Relaxed structures: Ni4CuSe8

In Ni4CuSe8, every Cu atom was replaced by Cr or Ag. Each began in the structure of Ni4CuSe8, and the atoms and the lattice relaxed within its symmetry.

Ni4CuSe8 (F-43m), relaxed in PBEsol (our DFT code):
{"group": "F-43m", "cell": {"a": 9.876}, "sites": [["Cu", "4a", 0, 0, 0], ["Ni", "16e", 0.1222, 0.1222, 0.3778], ["Se", "16e", 0.1155, 0.1155, 0.6155], ["Se", "16e", 0.1366, 0.1366, 0.1366]]}

Ni4CuSe8 (F-43m), relaxed in HSE06 (our DFT code) (doubtful: the cells may be in different spin or electronic states, so their differences needn't come from the stated change):
{"group": "F-43m", "cell": {"a": 9.982}, "sites": [["Cu", "4a", 0, 0, 0], ["Ni", "16e", 0.1225, 0.1225, 0.3775], ["Se", "16e", 0.1133, 0.1133, 0.6133], ["Se", "16e", 0.1375, 0.1375, 0.1375]]}

Ni4CrSe8 (F-43m), spin-polarized, not the ground state, relaxed in r2SCAN (VASP) (doubtful):
{"group": "F-43m", "cell": {"a": 10.121}, "sites": [["Cr", "4a", 0, 0, 0], ["Ni", "16e", 0.1211, 0.1211, 0.3789], ["Se", "16e", 0.1136, 0.1136, 0.6136], ["Se", "16e", 0.1372, 0.1372, 0.1372]]}

Ni4CrSe8 (F-43m), spin-polarized, not the ground state, relaxed in HSE06 (our DFT code) (doubtful):
{"group": "F-43m", "cell": {"a": 10.196}, "sites": [["Cr", "4a", 0, 0, 0], ["Ni", "16e", 0.1215, 0.1215, 0.3785], ["Se", "16e", 0.114, 0.114, 0.614], ["Se", "16e", 0.1372, 0.1372, 0.1372]]}
